YScPtPd (F-43m)

The starting structure is a calculated one from the Alexandria database (agm001296341).

r2SCAN: meta-GGA DFT (our DFT code), gave the structure
HSE06: hybrid DFT (our DFT code), relaxed for itself
PBEsol: plane-wave DFT (our DFT code), relaxed for itself
MACE-MPA-0: machine-learned potential, relaxed for itself

Computing times, on virtual CPUs of a shared AMD EPYC server
Method | k-points | One run
r2SCAN (our DFT code) | 9×9×9 | 24 s on 1 CPU
r2SCAN (GPAW) | 9×9×9 | not given
PBEsol (our DFT code) | 9×9×9 | 14 s on 1 CPU
MS2 (GPAW) | 9×9×9 | not given
HSE06 (our DFT code) | 7×7×7 | 56 s on 2 CPUs
MACE-MPA-0 | n/a | under 1 s on 1 CPU
PBEsol+DMFT (w2dynamics) | 16×16×16 | not given
One run is the wall time to compute the 4-atom cell from scratch, at fixed geometry with those k-points, plus any analysis of its bands, orbitals and charges, which differs between methods. DMFT's k-points and times are for primitive cells, which can have fewer atoms, and one run covers its bands and all the iterations of its loop.

HSE06 tends to make a metal's bands too wide and its moments too large, so a GGA is often nearer to measurement. The density of states is a broadened average over interpolated bands, and can be 20% or more from the value at the Fermi level itself.

The crystal is cubic (F-43m). Its primitive cell in extended XYZ format, in Å:
4
Lattice="0 3.3932 3.3932 3.3932 0 3.3932 3.3932 3.3932 0" pbc="T T T"
Sc 3.393 3.393 3.393
Y 0 0 0
Pd 5.09 5.09 5.09
Pt 1.697 1.697 1.697

Formation energy (eV/atom): r2SCAN gives −1.099, HSE06 gives −1.192, PBEsol gives −1.014, MACE-MPA-0 gives −1.041
Volume per atom (Å³): r2SCAN gives 19.53, HSE06 gives 19.60, PBEsol gives 19.02, MACE-MPA-0 gives 19.83
Bulk modulus (GPa): HSE06 gives 116, PBEsol gives 122, MACE-MPA-0 gives 104
Density of states at E_F (states/eV per atom): r2SCAN gives 0.56, HSE06 gives 0.50, PBEsol gives 0.63
Shear modulus (GPa): HSE06 gives 27, PBEsol gives 30, MACE-MPA-0 gives 22
Debye temperature from elasticity (K): HSE06 gives 215, PBEsol gives 224, MACE-MPA-0 gives 193

It has no band gap in r2SCAN. It has none in HSE06 either. VdW-DF2 in the program VASP disagrees on the volume per atom, giving 21.22 Å³. Dynamical mean-field theory (PBEsol+DMFT in w2dynamics; U = 5.1 eV and J = 0.7 eV on Pd d) describes the paramagnet at 600 K. Such results depend on U and J. The paramagnet is a Fermi liquid. It has a mass enhancement of 1.0 and no large unscreened d moment.

At 0 K, PBEsol finds no imaginary vibration at the zone centre, though MACE-MPA-0 finds a vibration that is very soft or unstable.